Crystal record: Ca4Te3O (Pm-3m)

Ca4Te3O was built from CaO (Fm-3m) by replacing 75% of the O by Te in an ordered pattern.

Method
The geometry is from r2SCAN (VASP, 520 eV cutoff) under symmetry constraints. Values from the hybrid HSE06 (VASP), PBEsol (VASP) and MS1 (VASP) follow a separate relaxation.

Computing times, on virtual CPUs of a shared Intel Xeon server
Method | k-points | One run
r2SCAN (VASP) | 5×5×5 | 2.7 min on 1 CPU
PBEsol (VASP) | 5×5×5 | 71 s on 1 CPU
LAK (VASP) | 5×5×5 | 5.3 min on 1 CPU
MS1 (VASP) | 5×5×5 | 2.8 min on 1 CPU
DD-RSH-CAM (VASP) | 3×3×3 | 2.1 min on 4 CPUs
HSE06 (VASP) | 3×3×3 | 2.6 min on 12 CPUs
One run is the wall time to compute the 8-atom cell from scratch, at fixed geometry with those k-points, plus any analysis of its bands, orbitals and charges, which differs between methods. One run of DD-RSH-CAM (VASP) leaves out the run for its permittivity. Semilocal runs correct the energies, forces and stresses of HSE06 (VASP) for a coarse k-mesh, and a single run's time leaves them out.

A machine-learned potential finds that this structure, once disturbed, distorts and gains at least 281 meV per atom. Spin-orbit coupling is left out of the properties listed below, though the crystal holds Te. MS1 is a meta-GGA “made simple”, with one fitted parameter. MS1 typically makes a semiconductor's gap 0.6 eV too narrow. The HSE06 k-mesh is coarse, which can put its gap about 0.05 eV off.

Structure
The crystal is cubic (Pm-3m). Its primitive cell in fractional coordinates:
a, b, c = 6.144, 6.144, 6.144 Å; α, β, γ = 90°, 90°, 90°
Te 0.5 0.5 0.5
Te 0.5 0 0
Te 0 0.5 0
O 0 0 0.5
Ca 0 0 0
Ca 0 0.5 0.5
Ca 0.5 0 0.5
Ca 0.5 0.5 0

Stability
At 0 K, PBEsol finds it unstable, with imaginary vibration at the zone centre (down to 226i cm⁻¹).

Properties
Property | r2SCAN | HSE06 | PBEsol | MS1
Band gap (eV) | 1.78 | 2.39 | 1.33 | 1.79
Formation energy (eV/atom) | −1.816 | −1.703 | −1.595 | −1.650
Volume per atom (Å³) | 29.00 | 28.93 | 27.92 | 29.64
Bulk modulus (GPa) | n/a | n/a | 45 | n/a
Harmonic-mean electron mass (m_e) | 0.366 | n/a | 0.333 | 0.377
Harmonic-mean hole mass (m_e) | 0.69 | n/a | 0.49 | 0.82
Mean electronic permittivity | n/a | n/a | 6.59 | n/a
Shear modulus (GPa) | n/a | n/a | 29 | n/a

In r2SCAN the gap is direct in this ordered cell; the valence edge is mainly O p and Te p; the conduction edge is mainly Ca d.